Ca2Cu3Sn (R-3m)

Ca2Cu3Sn was modelled from Ca2Pt3Sn (R-3m) by replacing Pt by Cu.

Method
Structure relaxed by r2SCAN in our DFT code. Relaxed separately: PBEsol (our DFT code).

Computing times, on virtual CPUs of a shared Intel Xeon server
Method | k-points | One run
r2SCAN (our DFT code) | 8×8×8 | 62 s on 1 CPU
PBEsol (our DFT code) | 8×8×8 | 38 s on 1 CPU
MS2 (VASP) | 8×8×8 | not given
HSE06 (our DFT code) | 7×7×7 | 57 s on 6 CPUs
HISS+SOC (our DFT code) | 7×7×7 | 4.3 min on 16 CPUs
One run is the wall time to compute the 6-atom cell from scratch, at fixed geometry with those k-points, plus any analysis of its bands, orbitals and charges, which differs between methods.

The plasma energy is the unscreened one, from the bands' slopes on the Fermi surface, which was sampled on a fine grid of its own, and not on the k-mesh. It is not the plasmon's energy, which is shifted by transitions between bands. Among metals that have been measured, Drude fits to optical data mostly come within 10% of such values for simple and noble metals. They are up to about 40% lower for transition metals and their compounds, and lower still for strongly correlated ones. The mean over directions is a root mean square. The resistivity is only the part that phonons cause in a perfect, ordered crystal, by the Boltzmann equation with harmonic phonons and no thermal expansion. In tests, half of 74 compounds measured 1.1 to 2 times r2SCAN's value, or 1.2 to 2.1 times PBEsol's, in part from their defects. A quarter measured more, carbides often several times as much, and a few about a third less than was computed. The mean over directions is the inverse of the mean conductivity, and is near a polycrystal's value.

Structure
The crystal is trigonal (R-3m). Its primitive cell in extended XYZ format, in Å:
6
Lattice="2.7454 1.5851 4.4161 -2.7454 1.5851 4.4161 0 -3.1701 4.4161" pbc="T T T"
Ca 0 0 4.987
Ca 0 0 8.262
Sn 0 0 0
Cu 0 -1.585 2.208
Cu 1.373 0.793 2.208
Cu -1.373 0.793 2.208

Properties
Formation energy (eV/atom): r2SCAN gives −0.218, PBEsol gives −0.231
Volume per atom (Å³): r2SCAN gives 19.22, PBEsol gives 18.72
Resistivity from phonons at 300 K (mean over directions), in μΩ cm: r2SCAN gives 21.0, PBEsol gives 18.6
Drude plasma energy (mean over directions), in eV: r2SCAN gives 4.88, PBEsol gives 4.81

It has no band gap in r2SCAN. It has none in HSE06 or HISS+SOC either.

Stability
At 0 K, r2SCAN finds no imaginary vibration in a supercell of 48 atoms.